Crystal record: CaCoSb (Pmc21)

The starting structure is that of LiCaAs (Pnma), with Li replaced by Co, and As replaced by Sb.

Method
VASP relaxed the atoms and the lattice in PBE, with PBE PAW potentials (Ca_pv, Co, Sb), a 520 eV cutoff, Gaussian smearing of 0.1 eV and 6×4×2 k-points along the computed cell's own vectors. The spins are collinear and spin–orbit coupling is left out, so no moment has an orbital part. An atom's moment is the part within a sphere round it, so the atoms' moments needn't add up to the cell's. In a test, such moments on V to Ni lay typically 0.2 to 0.4 μB from measured ordered moments. In a test, a search of spin orders like the one below ended with antiparallel spins for three in four known antiferromagnets, and with parallel ones for seven in eight ferromagnets.

Computing times, on virtual CPUs of a shared Intel Xeon server
Method | k-points | Work | Runs | Total CPU time
PBE (VASP) | 6×4×2 | 1 cell of 24 atoms, relaxed | 8 | 8 h
A total includes any relaxation, mostly from another method's geometry, and further runs for band edges, spin states, other properties or references, whose cells and meshes can differ.

The relaxed crystal lies within 0.1 Å of the higher symmetry Pnma. In a test of crystals so near a higher symmetry, about one in twenty had stopped over 1 meV per atom short of its minimum. The PBE formation energy is against the pure elements, each relaxed by the same method, and has no fitted corrections. In a test on known compounds, such values lay typically 0.05 eV per atom from measured enthalpies, and over 0.18 in one case of ten. It doesn't show whether the crystal is stable against other compounds.

Structure
The crystal is orthorhombic (Pmc21). Its 24-atom cell in JSON:
{"lattice_angstrom": [[0.0, -4.4952, 0.0], [-7.4184, 0.0, 0.0], [0.0, 0.0, -14.8803]], "species": ["Ca", "Ca", "Ca", "Ca", "Ca", "Ca", "Ca", "Ca", "Co", "Co", "Co", "Co", "Co", "Co", "Co", "Co", "Sb", "Sb", "Sb", "Sb", "Sb", "Sb", "Sb", "Sb"], "fractional": [[0.75, 0.014, 0.8466], [0.75, 0.514, 0.9034], [0.25, 0.986, 0.6532], [0.25, 0.486, 0.5968], [0.75, 0.014, 0.3466], [0.75, 0.514, 0.4034], [0.25, 0.986, 0.1532], [0.25, 0.486, 0.0968], [0.75, 0.851, 0.5324], [0.75, 0.351, 0.7176], [0.25, 0.149, 0.9663], [0.25, 0.649, 0.7837], [0.75, 0.851, 0.0324], [0.75, 0.351, 0.2176], [0.25, 0.149, 0.4663], [0.25, 0.649, 0.2837], [0.75, 0.7004, 0.6972], [0.75, 0.2004, 0.5528], [0.25, 0.2996, 0.8028], [0.25, 0.7996, 0.9472], [0.75, 0.7004, 0.1972], [0.75, 0.2004, 0.0528], [0.25, 0.2996, 0.3028], [0.25, 0.7996, 0.4472]]}

Spin moments in μB, in the same order of atoms:
PBE: 0.00 0.00 −0.02 −0.02 0.00 0.00 0.02 0.02 0.57 0.57 −0.70 0.70 −0.57 −0.57 0.70 −0.70 0.01 0.01 0.00 0.00 −0.01 −0.01 0.00 0.00

Results
Net spin moment of the 24-atom cell: PBE gives 0.00 μB
Formation energy: PBE gives −0.475 eV/atom
Volume: PBE gives 20.68 Å³ per atom

In PBE the state given has antiparallel spins that cancel, and no gap or one of under 0.1 eV. Its spins started with sizes of 2.5 μB on Co. The cell was doubled to hold this order. The crystal was first relaxed from a start with parallel spins, and two other patterns of signs were then tried at that geometry. The lower lay 5 meV per atom of Co below the first state, so it was relaxed in its turn and is the one given. The first had parallel spins, with a net moment of 3.50 μB for this cell. So small a difference leaves the true order open. The relaxation kept the symmetry of the atoms and their starting spins. Any distortions of under 0.02 Å were then averaged out. The crystal started in the space group Pnma and ended in Pmc21. That change may belong to this one state at 0 K, and need not be seen in a sample.